Relaxed structures: CsScMnBr6

Films of CsScMnBr6 with (11-20) faces were cut to different thicknesses. Each has the bulk's composition, and bare surfaces. The in-plane lattice was held at the bulk's, and all atoms relaxed.

The (11-20) surface of CsScMnBr6 (P312), 3.4 Å film, spin-polarized, relaxed in HSE06:
9
Lattice="8.2125 0 0 0 12.079 0 0 0 15.5284" pbc="T T F"
Br 3.512 0.005 5.981
Br 6.049 3.128 6.954
Br 6.036 8.966 7.177
Mn 4.106 1.911 7.764
Cs 0 5.783 7.764
Sc 4.106 10.384 7.764
Br 2.176 8.966 8.351
Br 2.163 3.128 8.575
Br 4.701 0.005 9.547

The (11-20) surface of CsScMnBr6 (P312), 3.4 Å film, spin-polarized, relaxed in PBEsol:
9
Lattice="8.117 0 0 0 11.811 0 0 0 15.5284" pbc="T T F"
Br 3.563 0.037 5.949
Br 6.018 3.021 7.121
Br 6.011 8.765 7.277
Mn 4.059 1.826 7.764
Cs 0 5.693 7.764
Sc 4.059 10.174 7.764
Br 2.106 8.765 8.251
Br 2.099 3.021 8.407
Br 4.554 0.037 9.58

The (11-20) surface of CsScMnBr6 (P312), 3.4 Å film, spin-polarized, relaxed in r2SCAN:
9
Lattice="8.2514 0 0 0 11.967 0 0 0 15.5284" pbc="T T F"
Br 3.609 0.014 5.946
Br 6.12 3.066 7.099
Br 6.086 8.881 7.246
Mn 4.126 1.878 7.764
Cs 0 5.79 7.764
Sc 4.126 10.293 7.764
Br 2.165 8.881 8.283
Br 2.132 3.066 8.429
Br 4.642 0.014 9.582

The (11-20) surface of CsScMnBr6 (P312), 6.8 Å film, spin-polarized, relaxed in HSE06:
18
Lattice="8.2125 0 0 0 12.079 0 0 0 18.938" pbc="T T F"
Br 6.368 9.094 5.985
Br 4.983 3.774 6.804
Br 3.261 11.791 7.756
Br 6.819 0.274 7.921
Cs 7.391 6.076 8.006
Sc 5.343 10.137 7.967
Mn 4.712 1.798 8.172
Br 3.493 8.208 8.227
Br 1.632 3.203 8.951
Br 6.581 9.243 9.987
Br 4.72 2.168 10.711
Mn 3.5 7.838 10.766
Cs 0.822 0.036 10.932
Sc 2.869 4.098 10.971
Br 1.394 6.314 11.017
Br 4.952 5.751 11.182
Br 3.23 9.813 12.134
Br 1.845 3.055 12.953

The (11-20) surface of CsScMnBr6 (P312), 6.8 Å film, spin-polarized, relaxed in PBEsol:
18
Lattice="8.117 0 0 0 11.811 0 0 0 18.938" pbc="T T F"
Br 6.521 9.043 6.064
Br 4.696 3.71 7.096
Br 3.229 11.446 7.816
Cs 7.189 5.945 8.04
Br 6.742 0.404 8.092
Br 3.711 7.877 8.109
Sc 5.406 9.932 8.057
Mn 4.57 1.695 8.347
Br 1.4 3.098 8.947
Br 6.717 9.003 9.991
Mn 3.547 7.6 10.591
Br 4.406 1.972 10.829
Br 1.375 6.309 10.846
Cs 0.928 0.04 10.898
Sc 2.711 4.026 10.881
Br 4.888 5.541 11.122
Br 3.422 9.615 11.841
Br 1.596 3.138 12.874

The (11-20) surface of CsScMnBr6 (P312), 6.8 Å film, spin-polarized, relaxed in r2SCAN:
18
Lattice="8.2514 0 0 0 11.967 0 0 0 18.938" pbc="T T F"
Br 6.572 9.172 5.964
Br 4.771 3.779 7.053
Br 3.306 11.588 7.794
Br 6.849 0.388 8.046
Cs 7.362 6.015 7.971
Sc 5.495 10.054 7.996
Br 3.78 7.985 8.114
Mn 4.662 1.725 8.302
Br 1.413 3.145 9.003
Br 6.838 9.128 9.935
Mn 3.589 7.709 10.636
Br 4.471 2.001 10.824
Sc 2.757 4.071 10.942
Br 1.402 6.372 10.892
Cs 0.889 0.031 10.967
Br 4.945 5.605 11.144
Br 3.481 9.763 11.885
Br 1.68 3.188 12.974

The (11-20) surface of CsScMnBr6 (P312), 10.2 Å film, spin-polarized, relaxed in HSE06:
27
Lattice="8.2125 0 0 0 12.079 0 0 0 22.3475" pbc="T T F"
Br 4.002 3.369 5.741
Br 4.54 8.655 5.912
Cs 6.416 5.658 6.721
Br 5.598 0.013 6.883
Mn 3.907 1.95 7.742
Sc 4.126 10.184 7.839
Br 2.224 12.014 8.061
Br 2.521 8.465 9.059
Br 2.358 3.66 9.235
Br 5.62 2.4 9.693
Br 5.736 9.867 9.836
Br 5.563 6.059 10.182
Cs 0 0.283 11.174
Sc 4.106 4.061 11.174
Mn 4.106 8.089 11.174
Br 2.649 6.059 12.166
Br 2.477 9.867 12.512
Br 2.593 2.4 12.654
Br 5.854 3.66 13.113
Br 5.692 8.465 13.289
Br 5.988 12.014 14.286
Sc 4.086 10.184 14.508
Mn 4.305 1.95 14.606
Br 2.615 0.013 15.465
Cs 1.796 5.658 15.626
Br 3.673 8.655 16.436
Br 4.211 3.369 16.606

The (11-20) surface of CsScMnBr6 (P312), 10.2 Å film, spin-polarized, relaxed in PBEsol:
27
Lattice="8.117 0 0 0 11.811 0 0 0 22.3475" pbc="T T F"
Br 3.49 3.318 5.885
Br 4.726 8.347 6.139
Br 5.365 0.089 6.825
Cs 6.218 5.186 6.857
Mn 3.668 1.865 7.791
Sc 4.085 9.948 7.926
Br 2.094 11.685 8.156
Br 2.497 8.23 9.104
Br 2.179 3.452 9.434
Br 5.516 2.487 9.495
Br 5.643 9.83 9.944
Br 5.481 6.012 10.187
Cs 0 0.622 11.174
Sc 4.059 4.015 11.174
Mn 4.059 8.009 11.174
Br 2.636 6.012 12.161
Br 2.474 9.83 12.404
Br 2.602 2.487 12.853
Br 5.938 3.452 12.914
Br 5.62 8.23 13.243
Br 6.023 11.685 14.192
Sc 4.032 9.948 14.421
Mn 4.449 1.865 14.556
Br 2.752 0.089 15.523
Cs 1.899 5.186 15.491
Br 3.391 8.347 16.209
Br 4.627 3.318 16.463

The (11-20) surface of CsScMnBr6 (P312), 10.2 Å film, spin-polarized, relaxed in r2SCAN:
27
Lattice="8.2514 0 0 0 11.967 0 0 0 22.3475" pbc="T T F"
Br 3.704 3.411 5.814
Br 4.679 8.433 6.072
Br 5.425 0.051 6.759
Cs 6.49 5.32 6.771
Mn 3.753 1.922 7.743
Sc 4.102 10.073 7.866
Br 2.139 11.871 8.12
Br 2.499 8.366 9.105
Br 2.244 3.58 9.372
Br 5.573 2.431 9.558
Br 5.7 9.935 9.877
Br 5.534 6.061 10.123
Cs 0 0.522 11.174
Sc 4.126 4.058 11.174
Mn 4.126 8.087 11.174
Br 2.718 6.061 12.224
Br 2.552 9.935 12.471
Br 2.678 2.431 12.789
Br 6.007 3.58 12.976
Br 5.753 8.366 13.242
Br 6.113 11.871 14.227
Sc 4.149 10.073 14.481
Mn 4.499 1.922 14.604
Br 2.826 0.051 15.588
Cs 1.761 5.32 15.576
Br 3.572 8.433 16.276
Br 4.547 3.411 16.534

The (11-20) surface of CsScMnBr6 (P312), 13.6 Å film, spin-polarized, relaxed in HSE06:
36
Lattice="8.2125 0 0 0 12.079 0 0 0 25.7571" pbc="T T F"
Br 5.729 8.493 6.222
Br 5.838 3.662 6.275
Br 6.704 12.016 7.257
Br 3.195 0.018 7.406
Cs 0.018 5.937 7.675
Mn 4.937 1.989 7.799
Sc 4.951 10.162 7.861
Br 2.906 8.701 8.817
Br 2.794 3.506 8.872
Br 6.098 9.739 10.113
Cs 0.711 0.042 10.169
Br 5.877 2.23 10.208
Br 5.629 5.979 10.221
Sc 4.081 4.02 11.131
Mn 4.131 8.012 11.15
Br 2.455 6.012 11.786
Br 2.618 2.166 12.342
Br 2.756 9.987 12.341
Br 5.457 3.948 13.416
Br 5.595 8.205 13.415
Br 5.757 12.051 13.971
Mn 4.082 1.973 14.607
Sc 4.132 10.06 14.626
Br 2.335 8.27 15.549
Br 2.583 12.019 15.536
Br 2.114 3.7 15.644
Cs 7.502 6.081 15.588
Br 5.307 2.661 16.94
Br 5.419 9.546 16.885
Sc 3.262 4.122 17.896
Mn 3.275 8.028 17.958
Cs 8.194 11.977 18.082
Br 5.018 6.058 18.351
Br 1.509 5.977 18.5
Br 2.484 2.454 19.536
Br 2.375 9.701 19.482

The (11-20) surface of CsScMnBr6 (P312), 13.6 Å film, spin-polarized, relaxed in PBEsol:
36
Lattice="8.117 0 0 0 11.811 0 0 0 25.7571" pbc="T T F"
Br 5.647 3.599 6.433
Br 5.707 8.25 6.385
Br 6.61 11.794 7.345
Br 3.127 0.028 7.48
Cs 8.092 5.753 7.789
Mn 4.832 1.927 7.934
Sc 4.892 9.941 7.973
Br 2.851 8.495 8.903
Br 2.693 3.392 8.956
Cs 0.702 0.051 10.177
Br 5.519 5.87 10.219
Br 6.02 9.557 10.218
Br 5.799 2.17 10.268
Sc 3.996 3.936 11.174
Mn 4.065 7.846 11.178
Br 2.404 5.918 11.847
Br 2.74 9.805 12.327
Br 2.59 2.061 12.377
Br 5.377 3.9 13.43
Br 5.527 7.966 13.38
Br 5.713 0.013 13.91
Mn 4.052 1.94 14.579
Sc 4.121 9.842 14.583
Br 2.097 3.652 15.539
Br 2.318 8.076 15.489
Br 2.598 11.775 15.538
Cs 7.415 5.956 15.58
Br 5.424 9.298 16.801
Br 5.266 2.589 16.855
Sc 3.225 4.036 17.784
Mn 3.285 7.833 17.823
Cs 0.025 11.659 17.968
Br 4.99 5.934 18.277
Br 1.507 5.888 18.412
Br 2.47 9.504 19.324
Br 2.41 2.344 19.372

The (11-20) surface of CsScMnBr6 (P312), 13.6 Å film, spin-polarized, relaxed in r2SCAN:
36
Lattice="8.2514 0 0 0 11.967 0 0 0 25.7571" pbc="T T F"
Br 5.773 8.35 6.305
Br 5.825 3.669 6.356
Br 6.727 11.914 7.253
Br 3.214 0.027 7.412
Mn 4.955 1.967 7.839
Cs 0.055 5.892 7.76
Sc 4.974 10.066 7.892
Br 2.907 8.606 8.84
Br 2.786 3.46 8.896
Cs 0.719 0.048 10.137
Br 5.895 2.18 10.231
Br 5.616 5.935 10.186
Br 6.098 9.693 10.164
Sc 4.089 3.98 11.145
Mn 4.136 7.944 11.158
Br 2.46 5.965 11.825
Br 2.777 9.927 12.331
Br 2.653 2.096 12.353
Br 5.474 3.944 13.426
Br 5.598 8.079 13.404
Br 5.791 11.949 13.932
Mn 4.115 1.96 14.599
Sc 4.163 9.963 14.612
Br 2.357 8.163 15.526
Br 2.154 3.709 15.594
Cs 7.532 6.032 15.62
Br 2.635 11.919 15.572
Br 5.345 2.623 16.917
Br 5.466 9.443 16.861
Sc 3.278 4.082 17.865
Mn 3.296 7.95 17.918
Cs 8.196 11.876 17.997
Br 5.037 6.011 18.345
Br 1.524 5.931 18.504
Br 2.426 9.653 19.401
Br 2.479 2.367 19.452
